Crystal record: Cs2Ca2H2Cl3F (Cmcm)

This crystal was built from CsCaHF2 (P4/mmm) by replacing 75% of the F by Cl in an ordered pattern, then rearranging the H and F atoms into a pattern of space group Cmcm.

HSE06: hybrid DFT (our DFT code), gave the structure
r2SCAN: meta-GGA DFT (our DFT code), relaxed for itself
r2SCAN+SOC: meta-GGA DFT (our DFT code), relaxed for itself
SevenNet-0+D3(BJ): machine-learned potential, relaxed for itself

Computing times, on virtual CPUs of a shared AMD EPYC server
Method | k-points | One run
HSE06 (our DFT code) | 3×3×2 | 86 s on 2 CPUs
HSE06 (VASP) | 2×2×2 | not given
r2SCAN (our DFT code) | 3×3×2 | 61 s on 1 CPU
r2SCAN+SOC (our DFT code) | 3×3×2 | 60 s on 2 CPUs
TM (VASP) | 3×3×2 | not given
DD-r2SCANH (our DFT code) | 2×2×1 | 1.7 min on 1 CPU
SevenNet-0+D3(BJ) | n/a | under 1 s on 1 CPU
One run is the wall time to compute the 20-atom cell from scratch, at fixed geometry with those k-points, plus any analysis of its bands, orbitals and charges, which differs between methods. One run of DD-r2SCANH (our DFT code) leaves out the run for its permittivity. Semilocal runs correct the energies, forces and stresses of HSE06 (VASP) for a coarse k-mesh, and a single run's time leaves them out.

Orthorhombic, Cmcm (No. 63), with a = 11.100 Å, b = 10.427 Å, c = 8.970 Å
H 4b (0, 1/2, 0), 4c (0, 0.2495, 1/4)
F 4a (0, 0, 0)
Cl 8g (0.2495, 0.4997, 1/4), 4c (0, 0.7487, 1/4)
Ca 4c (0, 0.4819, 1/4), 4c (0, 0.0171, 1/4)
Cs 8d (1/4, 1/4, 0)

Band gap (eV): HSE06 gives 4.70, r2SCAN gives 4.00, r2SCAN+SOC gives 4.00
Formation energy (eV/atom): HSE06 gives −1.940, r2SCAN gives −2.080, r2SCAN+SOC gives −2.080, SevenNet-0+D3(BJ) gives −1.982
Volume per atom (Å³): HSE06 gives 25.95, r2SCAN gives 25.61, r2SCAN+SOC gives 25.61, SevenNet-0+D3(BJ) gives 25.41
Bulk modulus (GPa): SevenNet-0+D3(BJ) gives 29
Harmonic-mean electron mass (m_e): r2SCAN gives 0.597, r2SCAN+SOC gives 0.598
Shear modulus (GPa): SevenNet-0+D3(BJ) gives 16

In HSE06 the gap is direct in this ordered cell; the valence edge is mainly H s; the conduction edge is mainly Ca d and Cs d. The hybrid DD-r2SCANH in our DFT code disagrees on the band gap, giving 6.55 eV.

At 0 K, PBEsol in our DFT code finds it unstable, with imaginary vibration at the zone centre (down to 39i cm⁻¹).